Monoclinic K4NiCo2O6 from first principles

The starting structure is that of K4Ni3O6 (C2/m), with the Ni on one of its sites replaced by Co.

Method
VASP relaxed the atoms and the lattice in PBE+U, with PBE PAW potentials (O, K_sv, Co, Ni_pv), a 520 eV cutoff, Gaussian smearing of 0.05 eV, U = 3.32 eV on Co d, U = 6.2 eV on Ni d and 5×5×2 k-points along the computed cell's own vectors. r2SCAN was run once at that geometry, with no U, from the same starting spins. The spins are collinear and spin–orbit coupling is left out, so no moment has an orbital part. An atom's moment is the part within a sphere round it, so the atoms' moments needn't add up to the cell's. In a test, such moments on V to Ni lay typically 0.2 to 0.4 μB from measured ordered moments. In a test, a search of spin orders like the one below ended with antiparallel spins for three in four known antiferromagnets, and with parallel ones for seven in eight ferromagnets.

Computing times, on virtual CPUs of a shared Intel Xeon server
Method | k-points | Work | Runs | Total CPU time
PBE+U (VASP) | 5×5×2 | 1 cell of 26 atoms, relaxed | 21 | 45 h
r2SCAN (VASP) | 5×5×2 | 1 cell of 26 atoms, fixed geometry | 1 | 3.3 h
A total includes any relaxation, mostly from another method's geometry, and further runs for band edges, spin states, other properties or references, whose cells and meshes can differ.

The PBE+U formation energy is against the pure elements, each relaxed by the same method but with no U on Co or Ni. It includes the fitted corrections of Wang et al. (2021) that the Materials Project uses: −0.687 eV for each O, −1.638 eV for each Co and −2.541 eV for each Ni. In a test on known compounds, such values lay typically 0.05 eV per atom from measured enthalpies, and over 0.18 in one case of ten. It doesn't show whether the crystal is stable against other compounds.

Structure
The crystal is monoclinic (C2/m). Its 26-atom cell in fractional coordinates:
a, b, c = 5.494, 5.494, 15.989 Å; α, β, γ = 90.37°, 90.37°, 68.69°
O 0.7393 0.1395 0.4175
O 0.1395 0.7393 0.4175
O 0.2607 0.8605 0.0825
O 0.8605 0.2607 0.0825
O 0.8024 0.1976 0.25
O 0.1976 0.8024 0.25
O 0.7393 0.1395 0.9175
O 0.1395 0.7393 0.9175
O 0.2607 0.8605 0.5825
O 0.8605 0.2607 0.5825
O 0.8024 0.1976 0.75
O 0.1976 0.8024 0.75
K 0.6706 0.6706 0.1853
K 0.3294 0.3294 0.3147
K 0.6559 0.6559 0.4516
K 0.3441 0.3441 0.0484
K 0.6706 0.6706 0.6853
K 0.3294 0.3294 0.8147
K 0.6559 0.6559 0.9516
K 0.3441 0.3441 0.5484
Co 0.9688 0.9688 0.3351
Co 0.0312 0.0312 0.1649
Co 0.9688 0.9688 0.8351
Co 0.0312 0.0312 0.6649
Ni 0 0 0
Ni 0 0 0.5

Spin moments in μB, in the same order of atoms:
PBE+U: 0.04 0.04 0.04 0.04 0.04 0.04 −0.04 −0.04 −0.04 −0.04 −0.04 −0.04 0.00 0.00 0.00 0.00 0.00 0.00 0.00 0.00 1.82 1.82 −1.82 −1.82 0.00 0.00
r2SCAN: 0.08 0.08 0.08 0.08 0.07 0.07 −0.08 −0.08 −0.08 −0.08 −0.07 −0.07 0.00 0.00 0.00 0.00 0.00 0.00 0.00 0.00 1.69 1.69 −1.69 −1.69 0.00 0.00

Results
Property | Method and value
Net spin moment of the 26-atom cell | PBE+U gives 0.00 μB, r2SCAN gives 0.00 μB
Formation energy | PBE+U gives −1.484 eV/atom
Volume | PBE+U gives 17.29 Å³ per atom

In PBE+U the state given has antiparallel spins that cancel, and a gap at the computed k-points. Its spins started with sizes of 0.6 μB on Co. The cell was doubled to hold this order. The crystal was first relaxed from a start with parallel spins, and two other patterns of signs were then tried at that geometry. The lower lay 117 meV per atom of Co below the first state, so it was relaxed in its turn and is the one given. The first had parallel spins, with a net moment of 7.99 μB for this cell. An order that wasn't tried may lie lower. The relaxation kept the symmetry of the atoms and their starting spins. Any distortions of under 0.02 Å were then averaged out.